Relaxed structures: ScHf2VC4

Biaxial strain was applied to ScHf2VC4 in the (010) plane. Positive strain is tensile. Indices refer to the conventional cell of the ordered crystal (P2/m). On the hexagonal axes of the simpler crystal in which Sc and V aren't told apart, (010) is of the type {11-20}. The atoms and the rest of the lattice relaxed, so that the only stress is the imposed one.

ScHf2VC4 (P2/m), -1.5% biaxial strain in the (010) plane, relaxed in r2SCAN (VASP):
{"group": "P2/m", "cell": {"a": 5.409, "b": 3.226, "c": 5.465, "beta": 109.16}, "sites": [["C", "2m", 0.2376, 0, 0.7369], ["C", "2n", 0.2439, 0.5, 0.262], ["Hf", "1e", 0.5, 0.5, 0], ["Hf", "1g", 0.5, 0, 0.5], ["Sc", "1a", 0, 0, 0], ["V", "1f", 0, 0.5, 0.5]]}

ScHf2VC4 (P2/m), -1.5% biaxial strain in the (010) plane, relaxed in PBEsol (VASP):
{"group": "P2/m", "cell": {"a": 5.368, "b": 3.203, "c": 5.425, "beta": 109.2}, "sites": [["C", "2m", 0.2359, 0, 0.7364], ["C", "2n", 0.2424, 0.5, 0.2613], ["Hf", "1e", 0.5, 0.5, 0], ["Hf", "1g", 0.5, 0, 0.5], ["Sc", "1a", 0, 0, 0], ["V", "1f", 0, 0.5, 0.5]]}

ScHf2VC4 (P2/m), -3% biaxial strain in the (010) plane, relaxed in r2SCAN (VASP):
{"group": "P2/m", "cell": {"a": 5.326, "b": 3.253, "c": 5.382, "beta": 109.16}, "sites": [["C", "2m", 0.2373, 0, 0.7375], ["C", "2n", 0.243, 0.5, 0.2621], ["Hf", "1e", 0.5, 0.5, 0], ["Hf", "1g", 0.5, 0, 0.5], ["Sc", "1a", 0, 0, 0], ["V", "1f", 0, 0.5, 0.5]]}

ScHf2VC4 (P2/m), -3% biaxial strain in the (010) plane, relaxed in PBEsol (VASP):
{"group": "P2/m", "cell": {"a": 5.286, "b": 3.231, "c": 5.342, "beta": 109.2}, "sites": [["C", "2m", 0.2356, 0, 0.7369], ["C", "2n", 0.2417, 0.5, 0.2613], ["Hf", "1e", 0.5, 0.5, 0], ["Hf", "1g", 0.5, 0, 0.5], ["Sc", "1a", 0, 0, 0], ["V", "1f", 0, 0.5, 0.5]]}

ScHf2VC4 (P2/m), -4.5% biaxial strain in the (010) plane, relaxed in r2SCAN (VASP):
{"group": "P2/m", "cell": {"a": 5.244, "b": 3.284, "c": 5.299, "beta": 109.16}, "sites": [["C", "2m", 0.2371, 0, 0.7381], ["C", "2n", 0.2422, 0.5, 0.2622], ["Hf", "1e", 0.5, 0.5, 0], ["Hf", "1g", 0.5, 0, 0.5], ["Sc", "1a", 0, 0, 0], ["V", "1f", 0, 0.5, 0.5]]}

ScHf2VC4 (P2/m), -4.5% biaxial strain in the (010) plane, relaxed in PBEsol (VASP):
{"group": "P2/m", "cell": {"a": 5.204, "b": 3.264, "c": 5.26, "beta": 109.2}, "sites": [["C", "2m", 0.2353, 0, 0.7374], ["C", "2n", 0.2409, 0.5, 0.2614], ["Hf", "1e", 0.5, 0.5, 0], ["Hf", "1g", 0.5, 0, 0.5], ["Sc", "1a", 0, 0, 0], ["V", "1f", 0, 0.5, 0.5]]}

ScHf2VC4 (P2/m), -4.5% biaxial strain in the (010) plane, other dimensions held, relaxed in r2SCAN (VASP):
{"group": "P2/m", "cell": {"a": 5.244, "b": 3.201, "c": 5.299, "beta": 109.16}, "sites": [["C", "2m", 0.2359, 0, 0.737], ["C", "2n", 0.2419, 0.5, 0.2613], ["Hf", "1e", 0.5, 0.5, 0], ["Hf", "1g", 0.5, 0, 0.5], ["Sc", "1a", 0, 0, 0], ["V", "1f", 0, 0.5, 0.5]]}

ScHf2VC4 (P2/m), -4.5% biaxial strain in the (010) plane, other dimensions held, relaxed in PBEsol (VASP):
{"group": "P2/m", "cell": {"a": 5.204, "b": 3.176, "c": 5.26, "beta": 109.2}, "sites": [["C", "2m", 0.2342, 0, 0.7364], ["C", "2n", 0.2405, 0.5, 0.2604], ["Hf", "1e", 0.5, 0.5, 0], ["Hf", "1g", 0.5, 0, 0.5], ["Sc", "1a", 0, 0, 0], ["V", "1f", 0, 0.5, 0.5]]}
